Orthorhombic AlAsO4 from first principles

The starting structure is a calculated one from the Alexandria database (agm002172861).

Method
r2SCAN: meta-GGA DFT (VASP), gave the structure
HSE06: hybrid DFT (VASP), at the r2SCAN geometry

Computing times, on virtual CPUs of a shared AMD EPYC server
Method | k-points | One run
r2SCAN (VASP) | 6×6×8 | 2 min on 1 CPU
mBJ (VASP) | 6×6×8 | 2 min on 1 CPU
r2SCAN0 (VASP) | 3×3×5 | 4.3 min on 1 CPU
HSE06 (VASP) | 4×4×6 | 6.3 min on 4 CPUs
RPA@r2SCAN (VASP) | n/a | 19 min on 8 CPUs
HSE06+BSE (VASP) | 7×7×11 | 12 min on 16 CPUs
One run is the wall time to compute the 6-atom cell from scratch, at fixed geometry with those k-points, plus any analysis of its bands, orbitals and charges, which differs between methods. Semilocal runs correct the energies, forces and stresses of HSE06 (VASP) for a coarse k-mesh, and a single run's time leaves them out. The time of a method with +BSE in its name includes its semilocal bands and screening, but not the run whose gap it borrows. The RPA's time for a cell covers about twenty starts of its program, on the primitive cell and several k-meshes, which count as one run.

For the thermal conductivity, force constants were fitted to randomly displaced supercells, with k-meshes of their own, for the phonons' Boltzmann equation with three-phonon, four-phonon and isotope scattering. The crystal is perfect, ordered and at its 0 K volume, and conduction and scattering by electrons are left out. With r2SCAN or PBEsol, half of about 90 measured crystals came within a fifth and nine in ten within a factor of 2, not counting the softest and most anharmonic, for which no value is given. Where no program gave Born charges under r2SCAN, PBEsol's were used, which in eleven tests changed a value by up to 4%. A learned potential lacks long-range dipole forces, and is typically 10 to 25% from DFT. The HSE06 k-mesh is coarse, which can put its gap about 0.05 eV off.

Structure
The crystal is orthorhombic (Cmmm). Its primitive cell in extended XYZ format, in Å:
6
Lattice="2.9975 -3.164 0 2.9975 3.164 0 0 0 2.8293" pbc="T T T"
O 1.199 0 1.415
O 4.796 0 1.415
O 2.997 -1.205 0
O 2.997 1.205 0
Al 0 0 0
As 2.997 0 1.415

Stability
At 0 K, r2SCAN finds no imaginary vibration at the zone centre. The RPA's numerical error is about 5 meV per atom in a crystal with a clear gap and 15 in one without, or at times three times that, so it doesn't resolve smaller differences. In RPA@r2SCAN (VASP), at the r2SCAN geometry, this crystal's formation energy from the elements is −2.292 eV/atom.

Properties
Property | r2SCAN | HSE06
Band gap (eV) | 2.24 | 3.53
Formation energy (eV/atom) | −2.225 | n/a
Volume per atom (Å³) | 8.94 | n/a
Mean lattice thermal conductivity at 300 K (W/(m K)) | 52.3 | n/a

In r2SCAN the gap is direct; the valence edge is mainly O p; the conduction edge is mainly As s, O s and O p. In Quantum ESPRESSO, PBEsol gives a band gap of 1.22 eV (while in VASP it gives 1.37 eV). r2SCAN0 typically makes a semiconductor's gap 0.7 eV too wide. The hybrid r2SCAN0 in the program VASP disagrees on the band gap, giving 4.68 eV. TASK in the program GPAW has no result, as it didn't converge within the allowed steps. Excitons were added by the Bethe-Salpeter equation (HSE06+BSE, in VASP), on r2SCAN bands moved rigidly to the gap of HSE06. The equation's k-mesh and limited bands can put its refractive index 5% off, or 10% near the absorption edge. HSE06's gap is often 1 to 3 eV too narrow in a wide-gap crystal, and about 1 eV in a thin film, which puts the excitons too low by as much, and an index up to 15% too high. In HSE06+BSE, the mean refractive index at 589 nm is 1.95.

Experiment
A sample of this composition has been made, with a cell that fits P3121 (“The crystal structure of AlAsO4 at high pressure”, 1991).